Relaxed structures from a DFT study of P on Ga's site in GaAs (F-43m)

They can include metastable forms and reference structures, such as a clean host or a free molecule. Learned potentials proposed many of the starting structures, and made any amorphous part.

A periodic cell (As64Ga63P), relaxed in r2SCAN:
128
Lattice="-11.336 0 11.336 0 11.336 11.336 -11.336 11.336 0" pbc="T T T"
Ga -2.837 5.664 2.835
Ga -5.667 8.496 2.833
Ga -8.499 11.318 2.838
Ga -11.343 14.168 2.845
As -7.087 7.078 4.248
As -4.251 4.244 4.251
As -9.925 9.91 4.253
As -12.758 12.744 4.255
Ga -5.669 5.663 5.666
Ga -8.503 8.496 5.669
Ga -2.833 8.495 5.668
Ga -11.341 11.327 5.672
Ga -5.667 11.33 5.67
Ga -14.173 14.166 5.671
Ga -8.502 14.155 5.668
Ga -11.333 16.992 5.663
As -7.085 4.245 7.084
As -9.921 7.077 7.083
As -4.251 7.077 7.085
As -12.758 9.906 7.085
As -7.086 9.911 7.087
As -15.587 12.745 7.084
As -9.923 12.743 7.087
As -12.753 15.581 7.082
Ga -8.501 5.665 8.499
Ga -11.338 8.493 8.502
Ga -5.668 8.495 8.503
Ga -14.171 11.329 8.501
Ga -8.504 11.327 8.505
Ga -2.836 11.316 8.5
Ga -17.001 14.166 8.498
Ga -11.339 14.164 8.501
Ga -5.666 14.154 8.505
Ga -14.171 16.995 8.501
Ga -8.497 16.991 8.5
Ga -11.336 19.813 8.492
As -9.916 4.244 9.917
As -12.752 7.073 9.921
As -7.084 7.077 9.92
As -15.587 9.907 9.914
As -9.92 9.907 9.92
As -4.251 9.908 9.927
As -18.417 12.745 9.914
As -12.753 12.744 9.919
As -7.087 12.741 9.924
As -15.59 15.581 9.918
As -9.918 15.578 9.917
As -12.754 18.407 9.919
Ga -11.334 5.659 11.337
Ga -14.17 8.494 11.334
Ga -8.502 8.492 11.338
Ga -17 11.328 11.331
Ga -11.337 11.326 11.335
Ga -5.673 11.325 11.342
Ga -19.827 14.169 11.328
Ga -14.171 14.164 11.332
Ga -8.503 14.164 11.338
Ga -2.843 14.167 11.345
Ga -17.009 16.992 11.339
Ga -11.337 16.992 11.336
Ga -5.663 16.99 11.331
Ga -14.181 19.812 11.338
Ga -8.493 19.815 11.339
P -11.341 22.662 11.337
As -18.419 9.91 12.746
As -15.585 12.743 12.749
As -12.753 4.243 12.755
As -15.588 7.077 12.75
As -9.917 7.073 12.755
As -12.751 9.907 12.752
As -7.084 9.904 12.76
As -9.92 12.743 12.752
As -4.253 12.741 12.758
As -21.222 12.782 12.784
As -18.419 15.575 12.754
As -12.755 15.578 12.753
As -7.082 15.579 12.752
As -15.593 18.4 12.755
As -9.919 18.407 12.754
As -12.801 21.197 12.802
Ga -11.334 8.493 14.17
Ga -14.168 11.327 14.168
Ga -8.503 11.328 14.17
Ga -17.005 14.155 14.17
Ga -11.334 14.164 14.169
Ga -5.671 14.164 14.172
Ga -19.839 16.988 14.17
Ga -14.173 16.991 14.176
Ga -8.502 16.992 14.17
Ga -17.003 19.821 14.174
Ga -11.334 19.814 14.181
Ga -14.184 22.664 14.187
As -12.752 7.077 15.587
As -15.585 9.911 15.586
As -9.912 9.904 15.587
As -18.421 12.738 15.586
As -12.748 12.741 15.585
As -7.085 12.744 15.586
As -21.255 15.575 15.589
As -15.588 15.57 15.59
As -9.92 15.579 15.589
As -18.422 18.406 15.587
As -12.753 18.403 15.594
As -15.595 21.241 15.596
Ga -11.33 11.325 16.999
Ga -14.167 14.154 17.006
Ga -8.499 14.165 17.001
Ga -17.003 16.992 17.006
Ga -11.342 16.99 17.01
Ga -19.835 19.822 17.006
Ga -14.172 19.823 17.005
Ga -17.005 22.667 17.004
As -12.745 9.909 18.42
As -15.584 12.738 18.424
As -9.914 12.742 18.418
As -18.418 15.57 18.42
As -12.753 15.573 18.422
As -21.253 18.402 18.416
As -15.584 18.407 18.424
As -18.414 21.242 18.414
Ga -11.327 14.168 19.828
Ga -14.167 16.989 19.842
Ga -17.004 19.823 19.837
Ga -19.822 22.667 19.824
As -12.781 12.779 21.225
As -21.209 21.2 21.207
As -15.586 15.573 21.256
As -18.416 18.404 21.256

A periodic cell (As64Ga63P, charge -1, net moment 1 μB), relaxed in r2SCAN:
128
Lattice="-11.336 0 11.336 0 11.336 11.336 -11.336 11.336 0" pbc="T T T"
P -10.698 10.706 0.638
Ga -5.663 2.835 2.827
Ga -0.033 2.848 2.818
Ga -8.506 5.675 2.83
As -9.916 9.916 4.249
As -4.25 4.255 4.252
As -7.084 7.09 4.251
As -12.755 12.752 4.253
Ga -8.508 2.836 5.673
Ga -2.832 2.838 5.669
Ga -5.665 5.676 5.67
Ga -8.504 8.507 5.673
Ga -11.33 11.33 5.667
Ga -8.498 14.163 5.664
As -7.083 4.255 7.084
As -9.917 7.081 7.086
As -4.246 7.091 7.088
As -12.751 9.916 7.085
As -7.08 9.917 7.088
As -15.585 12.754 7.086
As -9.918 12.751 7.086
As -12.751 15.59 7.088
Ga -5.666 2.839 8.502
Ga -8.509 5.662 8.508
Ga -2.829 5.677 8.506
Ga -11.336 8.495 8.505
Ga -5.662 8.511 8.51
Ga -14.169 11.335 8.502
Ga -8.497 11.336 8.504
Ga -11.334 14.172 8.503
As -9.948 4.238 9.89
As -12.753 7.076 9.918
As -7.081 7.08 9.919
As -15.585 9.916 9.92
As -9.917 9.917 9.919
As -4.24 9.947 9.892
As -18.416 12.753 9.916
As -12.751 12.752 9.92
As -7.081 12.753 9.919
As -15.582 15.59 9.92
As -9.919 15.589 9.92
As -12.749 18.428 9.922
Ga -8.516 2.85 11.301
Ga -11.334 5.653 11.336
Ga -14.166 8.495 11.335
Ga -8.5 8.496 11.335
Ga -2.858 8.515 11.309
Ga -17.003 11.33 11.342
Ga -11.333 11.334 11.338
Ga -5.656 11.336 11.337
Ga -14.168 14.172 11.338
Ga -8.498 14.172 11.335
Ga -17.006 16.999 11.344
Ga -11.329 17.01 11.343
As -12.78 4.237 12.721
As -7.085 9.92 12.749
As -4.244 12.782 12.726
As -18.426 15.573 12.746
As -15.583 18.422 12.748
As -15.583 7.08 12.754
As -9.921 7.079 12.75
As -18.42 9.916 12.754
As -12.752 9.917 12.754
As -21.195 12.794 12.81
As -15.584 12.751 12.754
As -9.917 12.754 12.754
As -12.751 15.589 12.753
As -7.083 15.59 12.755
As -9.918 18.431 12.753
As -12.817 21.202 12.813
Ga -14.162 5.661 14.163
Ga -8.507 5.655 14.164
Ga -16.997 8.506 14.167
Ga -11.336 8.497 14.172
Ga -5.671 8.499 14.166
Ga -19.807 11.348 14.199
Ga -14.166 11.337 14.175
Ga -8.5 11.336 14.173
Ga -2.864 11.366 14.164
Ga -17.007 14.163 14.174
Ga -11.336 14.172 14.174
Ga -14.168 17.007 14.174
Ga -11.354 19.821 14.191
As -12.752 7.08 15.59
As -15.582 9.917 15.591
As -9.923 9.921 15.587
As -18.385 12.746 15.621
As -12.752 12.754 15.591
As -7.083 12.757 15.588
As -21.261 15.572 15.58
As -15.589 15.586 15.578
As -9.916 15.591 15.588
As -18.426 18.414 15.582
As -12.75 18.392 15.615
As -15.586 21.254 15.585
Ga -14.161 8.511 17.01
Ga -8.507 8.499 17.002
Ga -16.973 11.34 17.034
Ga -11.335 11.336 17.017
Ga -14.177 14.172 17.008
Ga -22.663 16.999 17.001
Ga -17.008 16.997 17
Ga -11.343 16.98 17.03
Ga -14.168 19.832 17.004
Ga -17.004 22.668 17.003
As -12.779 9.947 18.432
As -15.566 12.752 18.44
As -9.945 12.783 18.427
As -18.429 15.585 18.419
As -12.755 15.567 18.434
As -21.259 18.422 18.425
As -15.59 18.419 18.417
As -18.422 21.254 18.421
Ga -11.363 8.514 19.814
Ga -8.506 11.368 19.807
Ga -16.999 14.171 19.831
Ga -19.834 17.007 19.84
Ga -14.175 16.994 19.832
Ga -17.003 19.832 19.84
Ga -14.098 11.441 19.91
Ga -11.444 14.098 19.907
As -21.196 21.205 21.19
As -15.572 15.567 21.251
As -18.392 18.393 21.257
As -12.595 12.593 21.411
Ga -14.1 14.097 22.563
Ga -16.978 16.98 22.665
Ga -19.818 19.823 22.654

A periodic cell (As64Ga63P, charge +1, net moment 1 μB), relaxed in r2SCAN with forces of up to 0.17 eV/Å left:
128
Lattice="-11.336 0 11.336 0 11.336 11.336 -11.336 11.336 0" pbc="T T T"
Ga -2.845 2.841 0.036
Ga -5.665 5.661 0.004
Ga -8.486 8.484 0.026
Ga -5.676 2.842 2.84
Ga -0.035 2.842 2.845
Ga -8.499 5.667 2.836
Ga -2.84 5.676 2.839
Ga -5.663 8.498 2.836
Ga -8.495 11.301 2.84
Ga -2.85 0.025 2.85
Ga -11.311 8.483 2.851
As -7.087 7.088 4.248
As -4.254 4.256 4.25
As -9.922 9.917 4.262
As -12.756 12.751 4.266
Ga -5.668 0.004 5.668
Ga -8.495 2.842 5.659
Ga -2.843 2.843 5.673
Ga -11.333 5.661 5.671
Ga -5.67 5.674 5.666
Ga -0.005 5.661 5.665
Ga -14.168 8.493 5.675
Ga -8.499 8.498 5.673
Ga -2.839 8.497 5.66
Ga -11.337 11.334 5.681
Ga -5.668 11.329 5.668
Ga -8.502 14.159 5.667
As -7.085 4.256 7.081
As -9.922 7.084 7.084
As -4.252 7.088 7.083
As -12.754 9.912 7.088
As -7.087 9.919 7.086
As -15.585 12.751 7.086
As -9.918 12.751 7.088
As -12.754 15.585 7.087
Ga -8.486 0.027 8.485
Ga -11.298 2.842 8.49
Ga -5.662 2.843 8.493
Ga -14.164 5.657 8.507
Ga -8.497 5.677 8.495
Ga -2.84 5.667 8.496
Ga -16.996 8.493 8.503
Ga -11.335 8.5 8.505
Ga -5.675 8.497 8.498
Ga -0.027 8.484 8.486
Ga -14.169 11.334 8.503
Ga -8.506 11.332 8.505
Ga -2.84 11.298 8.496
Ga -11.338 14.168 8.504
Ga -5.664 14.159 8.504
Ga -8.499 16.992 8.5
As -9.917 4.264 9.916
As -12.754 7.082 9.916
As -7.086 7.084 9.92
As -15.583 9.912 9.917
As -9.922 9.917 9.92
As -4.263 9.916 9.922
As -18.405 12.751 9.915
As -12.754 12.75 9.917
As -7.089 12.75 9.917
As -15.585 15.585 9.918
As -9.918 15.582 9.917
As -12.753 18.409 9.918
P -11.34 0.005 11.334
Ga -8.49 2.843 11.3
Ga -11.336 5.678 11.335
Ga -5.671 5.661 11.33
Ga -14.166 8.5 11.337
Ga -8.507 8.5 11.333
Ga -2.851 8.483 11.31
Ga -16.989 11.334 11.334
Ga -11.337 11.337 11.335
Ga -5.684 11.333 11.336
Ga -14.168 14.167 11.334
Ga -8.505 14.166 11.336
Ga -11.337 16.992 11.335
As -15.587 7.084 12.749
As -18.409 9.917 12.748
As -12.751 9.917 12.749
As -21.258 12.754 12.748
As -12.754 4.263 12.754
As -9.917 7.082 12.754
As -7.09 9.912 12.753
As -9.919 12.75 12.752
As -4.267 12.749 12.755
As -15.583 12.751 12.752
As -18.424 15.574 12.753
As -12.754 15.582 12.753
As -7.089 15.585 12.751
As -15.587 18.413 12.757
As -9.921 18.41 12.75
As -12.77 21.232 12.771
Ga -8.506 5.659 14.165
Ga -11.338 8.5 14.165
Ga -5.676 8.493 14.168
Ga -14.167 11.332 14.165
Ga -8.504 11.335 14.167
Ga -17.005 14.16 14.169
Ga -11.335 14.167 14.167
Ga -14.171 16.992 14.172
As -12.751 7.084 15.585
As -15.586 9.92 15.584
As -9.918 9.912 15.581
As -18.427 12.746 15.58
As -7.087 12.75 15.584
As -12.754 12.751 15.582
As -21.254 15.574 15.582
As -15.587 15.573 15.589
As -9.92 15.586 15.583
As -18.421 18.405 15.586
As -12.758 18.413 15.587
As -15.587 21.242 15.587
Ga -8.504 8.493 16.996
Ga -11.335 11.334 16.988
Ga -14.168 14.159 17.007
Ga -17.003 16.99 17.004
As -12.749 9.916 18.407
As -15.579 12.744 18.427
As -9.916 12.75 18.403
As -18.418 15.573 18.42
As -12.752 15.573 18.425
As -21.249 18.414 18.421
As -15.585 18.404 18.422
As -18.421 21.242 18.421
As -18.421 18.414 21.25
As -21.238 21.236 21.238
As -12.747 12.754 21.257
As -15.582 15.573 21.255

A periodic cell (As27Ga26P), relaxed in r2SCAN:
54
Lattice="-8.502 0 8.502 0 8.502 8.502 -8.502 8.502 0" pbc="T T T"
Ga -5.644 5.679 0.044
Ga -2.813 2.839 0.079
Ga -5.651 2.856 2.852
Ga -8.461 5.678 2.858
Ga -11.32 8.573 2.895
As -7.062 7.127 4.24
As -4.239 4.274 4.265
As -9.871 9.968 4.267
Ga -8.426 2.837 5.689
Ga -11.306 5.671 5.699
Ga -5.684 5.684 5.667
Ga -8.494 8.508 5.672
Ga -14.111 8.572 5.686
Ga -11.325 11.35 5.681
As -7.047 4.249 7.122
As -9.896 7.095 7.108
As -4.263 7.1 7.076
As -7.077 9.936 7.089
As -12.739 9.967 7.134
As -9.916 12.771 7.088
P -0.715 7.728 7.79
Ga -2.89 5.641 8.497
Ga -8.491 5.66 8.514
Ga -11.332 8.507 8.51
Ga -5.674 8.507 8.503
Ga -8.505 11.346 8.499
Ga -14.234 11.277 8.607
As -15.754 9.793 9.756
As -12.764 7.129 9.945
As -7.072 7.087 9.931
As -9.914 9.935 9.927
As -4.256 9.916 9.942
As -12.776 12.742 9.934
As -7.077 12.753 9.928
As -9.974 15.565 9.931
As -9.883 4.251 9.961
Ga -11.338 5.686 11.324
Ga -8.5 8.506 11.329
Ga -14.253 8.615 11.254
Ga -16.9 11.281 11.276
Ga -11.34 11.35 11.344
Ga -14.152 14.179 11.355
As -9.926 7.102 12.742
As -12.782 9.939 12.725
As -7.062 9.915 12.749
As -15.572 12.745 12.733
As -9.905 12.741 12.776
As -12.723 15.596 12.784
Ga -8.506 5.645 14.117
Ga -11.381 8.532 14.125
Ga -14.161 11.352 14.167
As -15.576 15.568 15.538
As -9.905 9.884 15.603
As -12.73 12.743 15.604

A periodic cell (As27Ga26P, charge -1, net moment 1 μB), relaxed in r2SCAN:
54
Lattice="-8.502 0 8.502 0 8.502 8.502 -8.502 8.502 0" pbc="T T T"
P -0.884 0.648 0.956
As -4.225 4.213 4.217
As -7.069 7.059 4.237
As -9.909 9.893 4.228
Ga -5.642 5.63 5.628
Ga -8.502 8.479 5.65
Ga -2.783 8.456 5.672
Ga -11.309 11.302 5.656
As -12.735 9.861 7.026
As -9.872 12.735 7.032
As -7.053 4.226 7.051
As -9.905 7.043 7.065
As -4.248 7.057 7.057
As -7.069 9.892 7.063
Ga -2.831 5.605 8.427
Ga -14.126 11.285 8.431
Ga -8.486 5.627 8.483
Ga -11.336 8.467 8.48
Ga -5.657 8.477 8.493
Ga -8.492 11.316 8.483
As -15.612 9.858 9.828
As -9.905 4.217 9.9
As -12.761 7.035 9.873
As -7.066 7.042 9.903
As -9.897 9.873 9.895
As -4.238 9.892 9.905
As -12.73 12.702 9.884
As -7.048 12.739 9.866
As -9.988 15.504 9.964
Ga -11.319 5.655 11.303
Ga -14.175 8.462 11.287
Ga -8.485 8.465 11.332
Ga -16.956 11.305 11.313
Ga -11.315 11.289 11.315
Ga -5.667 11.308 11.299
Ga -14.15 14.117 11.318
Ga -8.447 14.118 11.32
Ga -11.395 16.96 11.386
As -9.882 7.026 12.749
As -12.735 9.874 12.738
As -7.03 9.862 12.729
As -15.57 12.726 12.741
As -9.887 12.698 12.739
As -12.781 15.526 12.781
Ga -14.145 11.313 14.143
Ga -8.433 11.27 14.144
Ga -11.322 14.114 14.152
Ga -16.877 14.208 14.208
Ga -14.23 16.873 14.223
As -9.807 9.817 15.64
As -12.737 12.717 15.573
As -15.721 15.71 15.711
Ga -14.217 14.207 16.868
Ga -11.302 11.284 16.95

A periodic cell (As27Ga26P, charge +1, net moment 1 μB), relaxed in r2SCAN:
54
Lattice="-8.502 0 8.502 0 8.502 8.502 -8.502 8.502 0" pbc="T T T"
Ga -5.663 5.661 0.017
Ga -2.845 2.821 0.058
Ga -5.68 2.853 2.831
Ga -2.847 5.651 2.838
Ga -5.675 8.456 2.845
Ga -2.888 0.02 2.882
Ga -0.049 2.832 2.853
Ga -8.505 5.658 2.854
As -4.26 4.25 4.258
As -7.099 7.076 4.268
As -9.933 9.91 4.277
Ga -5.638 0.029 5.633
Ga -8.461 2.82 5.674
Ga -2.837 2.847 5.676
Ga -11.337 5.658 5.684
Ga -5.678 5.654 5.67
Ga -0.025 5.657 5.656
Ga -2.838 8.442 5.681
Ga -8.508 8.497 5.684
Ga -5.676 11.319 5.679
As -7.097 4.255 7.099
As -9.928 7.084 7.092
As -4.275 7.072 7.096
As -12.739 9.915 7.086
As -7.096 9.916 7.093
As -9.917 12.754 7.102
Ga -5.665 2.833 8.468
Ga -8.511 5.677 8.507
Ga -2.861 5.653 8.496
Ga -11.335 8.498 8.511
Ga -5.689 8.497 8.505
Ga -8.512 11.324 8.51
P -8.491 16.966 8.525
As -9.918 4.254 9.921
As -12.75 7.079 9.924
As -7.094 7.083 9.927
As -15.622 9.905 9.896
As -9.928 9.916 9.927
As -4.282 9.911 9.934
As -12.765 12.734 9.934
As -7.106 12.76 9.914
As -9.996 15.597 9.977
Ga -5.686 5.661 11.335
Ga -8.514 8.499 11.332
Ga -11.342 11.321 11.344
As -9.926 7.073 12.742
As -7.084 9.916 12.734
As -12.753 9.905 12.768
As -15.587 12.735 12.76
As -9.93 12.728 12.773
As -12.765 15.555 12.765
As -15.547 15.603 15.532
As -9.874 9.869 15.649
As -12.752 12.729 15.592

A periodic cell (As27Ga26P, charge +2), relaxed in HSE06:
54
Lattice="-8.502 0 8.502 0 8.502 8.502 -8.502 8.502 0" pbc="T T T"
Ga -2.849 2.853 0.054
Ga -5.655 5.654 0.065
Ga -2.84 0.062 2.843
Ga -5.657 2.828 2.843
Ga -0.055 2.851 2.848
Ga -2.841 5.65 2.842
Ga -8.437 5.651 2.85
Ga -5.649 8.44 2.855
As -4.247 4.239 4.254
As -7.079 7.083 4.281
As -9.906 9.915 4.277
Ga -2.855 8.444 5.646
Ga -5.659 0.06 5.659
Ga -2.839 2.829 5.665
Ga -8.447 2.853 5.651
Ga -5.657 5.648 5.663
Ga -11.336 5.688 5.67
Ga -0.062 5.657 5.654
Ga -8.497 8.498 5.689
Ga -5.683 11.336 5.679
As -7.09 4.273 7.091
As -9.919 7.088 7.086
As -4.274 7.088 7.083
As -12.73 9.914 7.097
As -7.085 9.92 7.087
As -9.915 12.725 7.087
Ga -5.655 2.85 8.448
Ga -2.846 5.655 8.439
P -8.504 0.006 8.502
Ga -8.502 5.691 8.501
Ga -11.317 8.498 8.506
Ga -5.687 8.5 8.498
Ga -8.501 11.317 8.504
As -9.912 4.274 9.913
As -12.726 7.085 9.925
As -7.084 7.089 9.919
As -15.614 9.884 9.892
As -9.918 9.919 9.918
As -4.271 9.914 9.909
As -7.082 12.723 9.922
As -12.746 12.766 9.931
As -9.883 15.617 9.888
Ga -5.67 5.687 11.333
Ga -8.505 8.499 11.315
Ga -11.326 11.334 11.32
As -9.922 7.087 12.727
As -7.094 9.915 12.73
As -9.937 12.766 12.746
As -12.755 9.948 12.752
As -15.573 12.767 12.758
As -12.751 15.598 12.752
As -9.889 9.888 15.614
As -12.761 12.767 15.573
As -15.62 15.62 15.625

A periodic cell (As27Ga26P), relaxed in HSE06:
54
Lattice="-8.502 0 8.502 0 8.502 8.502 -8.502 8.502 0" pbc="T T T"
Ga -2.787 2.791 0.059
Ga -0.025 2.834 2.834
Ga -5.696 2.913 2.808
Ga -5.679 8.499 2.821
Ga -2.925 0.034 2.921
As -4.253 4.289 4.247
As -7.109 7.104 4.247
As -9.939 9.948 4.274
Ga -5.579 0.04 5.582
Ga -8.445 2.793 5.715
Ga -2.814 2.905 5.685
Ga -11.317 5.638 5.686
Ga -5.673 5.702 5.66
Ga -8.509 8.529 5.674
Ga -2.78 8.461 5.724
As -7.075 4.28 7.09
As -9.919 7.096 7.083
As -4.256 7.087 7.112
As -7.086 9.943 7.093
As -12.724 9.951 7.066
As -9.9 12.828 7.105
Ga -5.664 2.839 8.473
Ga -8.499 5.691 8.505
Ga -11.326 8.53 8.496
Ga -5.674 8.523 8.511
Ga -8.502 11.373 8.502
Ga -11.358 14.185 8.559
P -8.425 16.851 8.575
As -9.912 4.278 9.93
As -12.752 7.104 9.896
As -7.075 7.092 9.93
As -15.628 9.931 9.867
As -9.91 9.944 9.92
As -4.281 9.946 9.946
As -12.765 12.718 9.934
As -7.109 12.839 9.895
As -10.087 15.639 10.048
Ga -11.34 5.702 11.333
Ga -8.493 8.523 11.332
Ga -14.174 14.152 11.335
Ga -8.566 14.203 11.347
Ga -11.329 11.329 11.363
As -7.059 9.946 12.727
As -15.575 12.718 12.745
As -9.89 7.088 12.752
As -12.723 9.884 12.783
As -9.891 12.709 12.8
As -12.746 15.539 12.764
Ga -14.143 11.328 14.177
Ga -16.946 14.188 14.154
As -15.451 15.643 15.429
As -12.704 12.707 15.615
As -9.789 9.823 15.718
Ga -14.153 14.2 16.944

A periodic cell (As27Ga26P, charge -1, net moment 1 μB), relaxed in HSE06:
54
Lattice="-8.502 0 8.502 0 8.502 8.502 -8.502 8.502 0" pbc="T T T"
P -7.907 7.835 0.582
Ga -0.051 2.837 2.794
Ga -5.701 2.902 2.801
Ga -8.546 5.693 2.859
As -4.264 4.299 4.238
As -7.1 7.125 4.245
As -9.953 9.948 4.249
Ga -2.833 2.902 5.664
Ga -5.681 5.715 5.666
Ga -8.518 8.535 5.662
As -7.116 4.271 7.046
As -9.937 7.107 7.068
As -4.251 7.139 7.072
As -12.748 9.953 7.052
As -7.097 9.957 7.075
As -9.919 12.823 7.089
Ga -5.703 2.845 8.447
Ga -14.134 5.684 8.464
Ga -8.516 5.682 8.487
Ga -2.868 5.717 8.517
Ga -11.34 8.536 8.488
Ga -5.678 8.535 8.497
Ga -8.509 11.38 8.494
As -9.952 4.269 9.887
As -12.752 7.122 9.906
As -7.107 7.113 9.901
As -15.582 9.904 9.911
As -9.928 9.96 9.909
As -4.275 9.988 9.892
As -12.791 12.749 9.899
As -7.112 12.831 9.893
As -10.026 15.609 10.029
Ga -11.331 5.711 11.325
Ga -5.702 5.675 11.306
Ga -8.508 8.537 11.33
Ga -11.353 11.368 11.344
Ga -14.141 8.542 11.361
Ga -2.926 8.559 11.35
As -7.113 9.992 12.732
As -15.61 12.747 12.719
As -12.788 15.592 12.725
As -9.93 7.137 12.758
As -12.719 9.933 12.788
As -9.921 12.742 12.784
Ga -8.488 5.718 14.146
Ga -5.652 8.568 14.083
Ga -8.602 11.274 14.244
Ga -14.163 11.366 14.155
Ga -11.356 14.177 14.15
Ga -11.241 8.616 14.267
As -15.462 15.606 15.49
As -12.717 12.736 15.586
As -9.714 9.766 15.794
Ga -11.262 11.27 16.909

A periodic cell (As27Ga26P, charge -2), relaxed in HSE06:
54
Lattice="-8.502 0 8.502 0 8.502 8.502 -8.502 8.502 0" pbc="T T T"
Ga -2.744 2.76 0.054
Ga -5.698 2.947 2.812
Ga -2.9 0.087 2.972
As -7.096 7.128 4.234
As -4.238 4.301 4.263
As -9.888 10.009 4.273
Ga -14.019 8.563 5.6
Ga -11.294 5.625 5.702
Ga -5.696 5.7 5.672
Ga -8.507 8.534 5.671
Ga -2.824 8.5 5.681
Ga -11.285 11.423 5.716
Ga -8.445 2.743 5.77
As -7.048 4.238 7.121
As -9.896 7.094 7.103
As -4.267 7.099 7.095
As -12.725 10.002 7.107
As -7.082 9.954 7.102
As -9.884 12.874 7.116
P -0.417 7.745 8.132
Ga -14.148 5.74 8.409
Ga -8.486 5.657 8.518
Ga -11.328 8.535 8.494
Ga -5.665 8.527 8.518
Ga -8.503 11.396 8.502
Ga -2.862 5.71 8.557
Ga -14.238 11.261 8.636
As -15.808 9.76 9.689
As -12.763 7.129 9.908
As -7.066 7.093 9.939
As -9.9 9.952 9.923
As -12.774 12.72 9.919
As -7.11 12.877 9.889
As -9.884 4.243 9.959
As -4.278 9.964 9.964
As -10.171 15.625 10.09
Ga -14.274 8.61 11.227
Ga -11.329 5.707 11.315
Ga -8.484 8.529 11.344
Ga -16.862 11.27 11.261
Ga -11.346 11.344 11.365
Ga -14.143 14.15 11.354
Ga -8.59 14.234 11.357
As -9.903 7.102 12.747
As -12.767 9.885 12.74
As -7.032 9.953 12.737
As -15.58 12.731 12.735
As -9.871 12.684 12.82
As -12.702 15.554 12.782
Ga -8.43 5.724 14.155
Ga -14.141 11.346 14.159
As -15.423 15.654 15.369
As -12.688 12.694 15.628
As -9.837 9.735 15.686

A periodic cell (As27Ga26P, charge -4), relaxed in HSE06:
54
Lattice="-8.502 0 8.502 0 8.502 8.502 -8.502 8.502 0" pbc="T T T"
Ga -2.948 0.202 2.864
Ga -8.6 5.718 2.891
As -4.261 4.32 4.239
As -7.09 7.149 4.229
As -9.904 10.041 4.235
Ga -5.61 0.126 5.537
Ga -8.512 8.572 5.645
Ga -2.798 2.935 5.704
Ga -5.693 5.72 5.685
As -7.11 4.257 7.08
As -9.921 7.141 7.075
As -4.246 7.131 7.096
As -12.767 10.017 7.075
As -7.086 9.992 7.085
As -9.9 12.891 7.093
Ga -8.49 5.702 8.505
Ga -11.355 8.571 8.485
Ga -5.64 8.575 8.519
Ga -8.511 11.434 8.498
P -8.623 15.673 8.498
Ga -2.889 5.696 8.563
Ga -14.291 11.302 8.592
As -15.803 9.767 9.703
As -4.242 10.111 9.835
As -9.919 4.269 9.893
As -12.769 7.146 9.909
As -7.075 7.148 9.925
As -9.912 9.979 9.918
As -12.802 12.7 9.918
As -7.134 12.943 9.867
As -10.259 15.521 10.211
Ga -8.393 2.829 11.211
Ga -11.315 5.729 11.315
Ga -5.649 5.686 11.328
Ga -14.232 8.652 11.267
Ga -5.746 11.463 11.27
Ga -8.478 8.573 11.371
Ga -11.343 11.372 11.403
As -15.56 12.726 12.71
As -12.727 15.655 12.719
As -9.901 7.131 12.769
As -12.668 9.862 12.835
As -7.148 10.082 12.783
As -9.862 12.702 12.852
Ga -16.909 14.222 14.13
Ga -11.336 14.176 14.145
Ga -14.091 11.376 14.16
Ga -11.102 8.607 14.409
Ga -8.744 11.167 14.494
As -15.38 15.62 15.343
As -12.654 12.732 15.628
As -9.392 9.289 16.153
Ga -11.016 11.19 16.753
Ga -14.131 14.243 16.886

A periodic cell (As27Ga26P, charge -3, net moment 1 μB), relaxed in HSE06:
54
Lattice="-8.502 0 8.502 0 8.502 8.502 -8.502 8.502 0" pbc="T T T"
Ga -5.731 2.968 2.768
Ga -2.95 0.131 2.893
Ga -8.563 5.719 2.884
As -7.064 7.133 4.245
As -9.911 9.98 4.244
As -4.249 4.296 4.253
Ga -5.599 0.107 5.548
Ga -11.329 5.671 5.665
Ga -5.658 5.717 5.689
Ga -8.505 8.533 5.654
Ga -11.306 11.383 5.695
As -7.066 4.255 7.09
As -9.911 7.11 7.089
As -4.225 7.131 7.107
As -12.757 9.976 7.082
As -7.08 9.962 7.082
As -9.911 12.822 7.087
P -8.821 15.543 8.222
Ga -14.13 5.731 8.431
Ga -8.49 5.67 8.506
Ga -11.348 8.535 8.493
Ga -5.656 8.54 8.512
Ga -8.508 11.389 8.493
Ga -11.341 14.2 8.546
Ga -14.291 11.237 8.591
As -15.831 9.677 9.674
As -9.907 4.263 9.934
As -12.752 7.13 9.934
As -7.077 7.113 9.929
As -9.917 9.96 9.921
As -4.275 10.039 9.889
As -12.802 12.7 9.896
As -7.138 12.909 9.864
As -10.139 15.568 10.156
Ga -16.908 11.248 11.212
Ga -11.312 5.716 11.346
Ga -14.237 8.641 11.259
Ga -14.163 14.147 11.331
Ga -8.488 8.544 11.352
Ga -11.362 11.357 11.373
As -7.101 10.035 12.733
As -15.596 12.709 12.702
As -12.747 15.606 12.739
As -9.891 7.127 12.779
As -12.71 9.876 12.794
As -9.9 12.72 12.811
Ga -14.127 11.36 14.142
Ga -16.943 14.204 14.166
Ga -11.184 8.598 14.318
Ga -8.593 11.28 14.31
As -15.384 15.606 15.397
As -12.698 12.735 15.6
As -9.636 9.714 15.881
Ga -11.2 11.294 16.907
